Relaxed structures: Ti2Co3Sn2

In Ti2Co3Sn2, one Co atom in 12 (site 3 of 3) was replaced by Ni, Cu or Pd. All runs used one cell of 28 atoms, in which the atoms and the lattice relaxed.

Ni substituting for Co (site 3 of 3) in Ti2Co3Sn2 (R3m), 1 in 12, spin-polarized, relaxed in PBEsol:
{"group": "R3m", "cell": {"a": 8.395, "c": 20.363}, "sites": [["Co", "3a", 0, 0, 0.1193], ["Co", "3a", 0, 0, 0.6248], ["Co", "9b", 0.0004, 0.5002, 0.3724], ["Co", "9b", 0.0009, 0.5004, 0.6253], ["Co", "9b", 0.167, 0.334, 0.4522], ["Ni", "3a", 0, 0, 0.3725], ["Sn", "3a", 0, 0, 0.2443], ["Sn", "3a", 0, 0, 0.7527], ["Sn", "9b", 0.1668, 0.3336, 0.086], ["Sn", "9b", 0.1675, 0.3349, 0.577], ["Ti", "3a", 0, 0, 0.5016], ["Ti", "3a", 0, 0, 0.9944], ["Ti", "9b", 0.1673, 0.3346, 0.8337], ["Ti", "9b", 0.168, 0.3361, 0.3264]]}

Ni substituting for Co (site 3 of 3) in Ti2Co3Sn2 (R3m), 1 in 12, spin-polarized, relaxed in r2SCAN (doubtful: the cells may be in different spin or electronic states, so their differences needn't come from the stated change):
{"group": "R3m", "cell": {"a": 8.455, "c": 20.535}, "sites": [["Co", "3a", 0, 0, 0.12], ["Co", "3a", 0, 0, 0.6242], ["Co", "9b", 0.0007, 0.5004, 0.1191], ["Co", "9b", 0.1667, 0.3335, 0.7055], ["Co", "9b", 0.1668, 0.3337, 0.9584], ["Ni", "3a", 0, 0, 0.3727], ["Sn", "3a", 0, 0, 0.2445], ["Sn", "3a", 0, 0, 0.7524], ["Sn", "9b", 0.0003, 0.5002, 0.7523], ["Sn", "9b", 0.1676, 0.3353, 0.5772], ["Ti", "3a", 0, 0, 0.5022], ["Ti", "3a", 0, 0, 0.9942], ["Ti", "9b", 0.1674, 0.3348, 0.8339], ["Ti", "9b", 0.1681, 0.3363, 0.3263]]}

Cu substituting for Co (site 3 of 3) in Ti2Co3Sn2 (R3m), 1 in 12, spin-polarized, relaxed in PBEsol:
{"group": "R3m", "cell": {"a": 8.401, "c": 20.387}, "sites": [["Co", "3a", 0, 0, 0.1186], ["Co", "3a", 0, 0, 0.6252], ["Co", "9b", 0.0004, 0.5002, 0.3724], ["Co", "9b", 0.0033, 0.5017, 0.6253], ["Co", "9b", 0.168, 0.3361, 0.4527], ["Cu", "3a", 0, 0, 0.3715], ["Sn", "3a", 0, 0, 0.244], ["Sn", "3a", 0, 0, 0.7533], ["Sn", "9b", 0.1676, 0.3351, 0.086], ["Sn", "9b", 0.1682, 0.3364, 0.577], ["Ti", "3a", 0, 0, 0.502], ["Ti", "3a", 0, 0, 0.9946], ["Ti", "9b", 0.1672, 0.3344, 0.8337], ["Ti", "9b", 0.1687, 0.3374, 0.3261]]}

Cu substituting for Co (site 3 of 3) in Ti2Co3Sn2 (R3m), 1 in 12, spin-polarized, relaxed in r2SCAN (doubtful):
{"group": "R3m", "cell": {"a": 8.476, "c": 20.566}, "sites": [["Co", "3a", 0, 0, 0.1204], ["Co", "3a", 0, 0, 0.6236], ["Co", "9b", 0.0007, 0.5004, 0.1189], ["Co", "9b", 0.1667, 0.3333, 0.7056], ["Co", "9b", 0.1668, 0.3337, 0.9584], ["Cu", "3a", 0, 0, 0.3726], ["Sn", "3a", 0, 0, 0.2445], ["Sn", "3a", 0, 0, 0.7525], ["Sn", "9b", 0.0018, 0.5009, 0.7528], ["Sn", "9b", 0.1687, 0.3374, 0.5771], ["Ti", "3a", 0, 0, 0.5036], ["Ti", "3a", 0, 0, 0.9949], ["Ti", "9b", 0.168, 0.3359, 0.834], ["Ti", "9b", 0.17, 0.3399, 0.3255]]}

Pd substituting for Co (site 3 of 3) in Ti2Co3Sn2 (R3m), 1 in 12, spin-polarized, relaxed in PBEsol:
{"group": "R3m", "cell": {"a": 8.436, "c": 20.429}, "sites": [["Co", "3a", 0, 0, 0.1196], ["Co", "3a", 0, 0, 0.6241], ["Co", "9b", 0.0003, 0.5002, 0.3723], ["Co", "9b", 0.0005, 0.5002, 0.6253], ["Co", "9b", 0.1667, 0.3334, 0.4521], ["Pd", "3a", 0, 0, 0.3726], ["Sn", "3a", 0, 0, 0.2419], ["Sn", "3a", 0, 0, 0.7523], ["Sn", "9b", 0.0062, 0.5031, 0.7541], ["Sn", "9b", 0.1684, 0.3368, 0.577], ["Ti", "3a", 0, 0, 0.5039], ["Ti", "3a", 0, 0, 0.9944], ["Ti", "9b", 0.0014, 0.5007, 0.5005], ["Ti", "9b", 0.171, 0.3419, 0.3254]]}

Pd substituting for Co (site 3 of 3) in Ti2Co3Sn2 (R3m), 1 in 12, spin-polarized, relaxed in r2SCAN (doubtful: the cells may be in different spin or electronic states, so their differences needn't come from the stated change):
{"group": "R3m", "cell": {"a": 8.498, "c": 20.603}, "sites": [["Co", "3a", 0, 0, 0.1199], ["Co", "3a", 0, 0, 0.6239], ["Co", "9b", 0.0014, 0.5007, 0.1191], ["Co", "9b", 0.1667, 0.3333, 0.7056], ["Co", "9b", 0.1671, 0.3342, 0.9582], ["Pd", "3a", 0, 0, 0.3727], ["Sn", "3a", 0, 0, 0.2419], ["Sn", "3a", 0, 0, 0.7522], ["Sn", "9b", 0.0068, 0.5034, 0.7537], ["Sn", "9b", 0.1683, 0.3367, 0.5773], ["Ti", "3a", 0, 0, 0.5043], ["Ti", "3a", 0, 0, 0.9942], ["Ti", "9b", 0.0013, 0.5006, 0.5007], ["Ti", "9b", 0.1708, 0.3416, 0.3253]]}
